Relaxed structures: Ni2Te

In Ni2Te, every Ni atom was replaced by Mn, Fe or Co. Each began in the structure of Ni2Te, and the atoms and the lattice relaxed within its symmetry.

Ni2Te (Cmcm), relaxed in rVV10:
{"group": "Cmcm", "cell": {"a": 3.675, "b": 15.984, "c": 3.713}, "sites": [["Ni", "4c", 0, 0.0533, 0.75], ["Ni", "4c", 0, 0.4458, 0.75], ["Te", "4c", 0, 0.1614, 0.25]]}

Co2Te (Cmcm), spin-polarized, relaxed in rVV10:
{"group": "Cmcm", "cell": {"a": 3.651, "b": 16.258, "c": 3.681}, "sites": [["Co", "4c", 0, 0.0495, 0.75], ["Co", "4c", 0, 0.4524, 0.75], ["Te", "4c", 0, 0.1593, 0.25]]}

Co2Te (Cmcm), spin-polarized, relaxed in r2SCAN+rVV10 (doubtful):
{"group": "Cmcm", "cell": {"a": 3.661, "b": 16.024, "c": 3.662}, "sites": [["Co", "4c", 0, 0.048, 0.75], ["Co", "4c", 0, 0.4549, 0.75], ["Te", "4c", 0, 0.1589, 0.25]]}

Fe2Te (Cmcm), held on the lattice of Ni2Te, spin-polarized, relaxed in rVV10 (doubtful):
{"group": "Cmcm", "cell": {"a": 3.675, "b": 15.984, "c": 3.713}, "sites": [["Fe", "4c", 0, 0.0467, 0.75], ["Fe", "4c", 0, 0.4548, 0.75], ["Te", "4c", 0, 0.16, 0.25]]}

Fe2Te (Cmcm), held on the lattice of Ni2Te, spin-polarized, relaxed in r2SCAN+rVV10 (doubtful):
{"group": "Cmcm", "cell": {"a": 3.6, "b": 15.813, "c": 3.639}, "sites": [["Fe", "4c", 0, 0.0581, 0.75], ["Fe", "4c", 0, 0.4415, 0.75], ["Te", "4c", 0, 0.1767, 0.25]]}
